Relaxed structures: As2Sb2SeTe5

Sheets with different numbers of (001) layers were taken from layered As2Sb2SeTe5, stacked as in the bulk. Indices refer to the conventional cell of the ordered crystal (Pm). Each sheet stands free in vacuum, and its atoms and in-plane lattice relaxed.

As2Sb2SeTe5 (Pm), relaxed in PBE+D3(BJ) (GPAW):
{"group": "Pm", "cell": {"a": 7.11, "b": 4.111, "c": 9.934, "beta": 103.45}, "sites": [["As", "1a", 0.6083, 0, 0.8007], ["As", "1b", 0.0844, 0.5, 0.7938], ["Sb", "1a", 0.3985, 0, 0.1928], ["Sb", "1b", 0.8936, 0.5, 0.1942], ["Se", "1b", 0.7259, 0.5, 0.6589], ["Te", "1a", 0.2155, 0, 0.6402], ["Te", "1a", 0.7886, 0, 0.381], ["Te", "1a", 0.9954, 0, 0.9854], ["Te", "1b", 0.295, 0.5, 0.377], ["Te", "1b", 0.4947, 0.5, 0.976]]}

As2Sb2SeTe5 (Pm), relaxed in PBEsol+D3(BJ) (SIESTA):
{"group": "Pm", "cell": {"a": 7.105, "b": 4.107, "c": 9.775, "beta": 103.78}, "sites": [["As", "1a", 0.6047, 0, 0.7927], ["As", "1b", 0.0885, 0.5, 0.796], ["Sb", "1a", 0.3974, 0, 0.1901], ["Sb", "1b", 0.8969, 0.5, 0.2021], ["Se", "1b", 0.7218, 0.5, 0.6501], ["Te", "1a", 0.2121, 0, 0.6347], ["Te", "1a", 0.7885, 0, 0.3898], ["Te", "1a", 0.9943, 0, 0.9873], ["Te", "1b", 0.3005, 0.5, 0.3822], ["Te", "1b", 0.4954, 0.5, 0.9749]]}

A sheet of As2Sb2SeTe5 (Pm), 1 layer, relaxed in PBE+D3(BJ) (GPAW):
10
Lattice="7.0426 0 0 0 4.0746 0 0 0 20.283" pbc="T T F"
Te 2.342 0 6.538
Se 5.871 2.037 6.764
As 1.08 2.037 8.025
As 4.725 0 8.137
Te 0.014 0 9.924
Te 3.515 2.037 9.878
Sb 5.87 2.037 11.915
Sb 2.369 0 11.992
Te 4.723 0 13.755
Te 1.182 2.037 13.761

A sheet of As2Sb2SeTe5 (Pm), 1 layer, relaxed in PBEsol+D3(BJ) (SIESTA):
10
Lattice="7.0204 0 0 0 4.0616 0 0 0 20.283" pbc="T T F"
Te 2.337 0 6.523
Se 5.848 2.031 6.736
As 1.096 2.031 8.047
As 4.706 0 8.107
Te 0.01 0 9.936
Te 3.502 2.031 9.885
Sb 5.854 2.031 11.938
Sb 2.358 0 11.971
Te 4.7 0 13.775
Te 1.18 2.031 13.771

A sheet of As2Sb2SeTe5 (Pm), 2 layers, relaxed in PBE+D3(BJ) (GPAW):
20
Lattice="7.0694 0 0 0 4.089 0 0 0 30.5897" pbc="T T F"
Te 2.415 0 6.851
Se 5.977 2.044 7.064
As 4.821 0 8.389
As 1.172 2.044 8.358
Te 3.617 2.044 10.149
Te 0.063 0 10.228
Sb 2.445 0 12.199
Sb 5.955 2.044 12.259
Te 1.297 2.044 14.019
Te 4.762 0 14.063
Te 0.095 0 16.574
Se 3.642 2.044 16.774
As 5.889 2.044 18.064
As 2.493 0 18.167
Te 4.829 0 19.95
Te 1.276 2.044 19.881
Sb 3.629 2.044 21.93
Sb 0.116 0 22
Te 2.48 0 23.763
Te 5.998 2.044 23.761

A sheet of As2Sb2SeTe5 (Pm), 2 layers, relaxed in PBEsol+D3(BJ) (SIESTA):
20
Lattice="7.0571 0 0 0 4.0787 0 0 0 30.5897" pbc="T T F"
Te 2.414 0 6.921
Se 5.978 2.039 7.115
As 4.821 0 8.427
As 1.201 2.039 8.476
Te 3.628 2.039 10.233
Te 0.055 0 10.327
Sb 2.445 0 12.236
Sb 5.952 2.039 12.383
Te 1.32 2.039 14.098
Te 4.731 0 14.169
Te 0.088 0 16.496
Se 3.624 2.039 16.666
As 5.894 2.039 18.018
As 2.481 0 18.061
Te 1.267 2.039 19.8
Te 4.808 0 19.881
Sb 0.103 0 21.892
Sb 3.615 2.039 21.868
Te 2.456 0 23.696
Te 5.981 2.039 23.682
